Crystal record: Co3CuIn2 (P3m1)

Co3CuIn2 was derived from Au3AgIn2 (P3m1; itself made from Au by substitution) by replacing Ag by Cu, then replacing Au by Co.

How was it computed?
Structure relaxed by PBEsol in our DFT code. Also run on that structure: the hybrid HSE06 (our DFT code).

Computing times, on virtual CPUs of a shared AMD EPYC server
Method | k-points | One run
PBEsol (our DFT code) | 13×13×3 | 72 s on 1 CPU
HSE06 (our DFT code) | 11×11×3 | 2.8 min on 8 CPUs
HISS (our DFT code) | 11×11×3 | 2.3 min on 8 CPUs
One run is the wall time to compute the 6-atom cell from scratch, at fixed geometry with those k-points, plus any analysis of its bands, orbitals and charges, which differs between methods.

A machine-learned potential finds that this structure, once disturbed, distorts and gains at least 136 meV per atom. HSE06 tends to make a metal's bands too wide and its moments too large, so a GGA is often nearer to measurement. Bulk Co3CuIn2 was computed with parallel spins. At its relaxed geometry under PBEsol, the lower of two antiparallel starts ends within 15 meV per magnetic atom, so the true order is left open.

Where are the atoms?
{"space_group": "P3m1 (No. 156)", "abc_angstrom": [2.834, 2.834, 12.276], "angles": [90, 90, 120], "sites": [["Cu", "1b", 0.3333, 0.6667, 0.5938], ["In", "1c", 0.6667, 0.3333, 0.4129], ["In", "1b", 0.3333, 0.6667, 0.9173], ["Co", "1b", 0.3333, 0.6667, 0.2365], ["Co", "1c", 0.6667, 0.3333, 0.0947], ["Co", "1c", 0.6667, 0.3333, 0.7448]]}

What is known of its stability?
At 0 K, the machine-learned potential SevenNet-0 finds it unstable, with imaginary vibration in a supercell of 24 atoms (down to 82i cm⁻¹). In PBEsol it is unstable against its elements.

What does the calculation predict?
Property | Method and value
Formation energy (eV/atom) | PBEsol gives 0.395
Spin moment per atom (μB) | PBEsol gives 0.73, HSE06 gives 0.98
Volume per atom (Å³) | PBEsol gives 14.23

It has no band gap in PBEsol, and the states at the Fermi level are mainly Co d. It has none in HSE06 or HISS either. r2SCAN in the program GPAW has no result, as its cell changes shape by over a third as it relaxes. r2SCAN in the program VASP has no result, as its cell changes shape by over a third as it relaxes.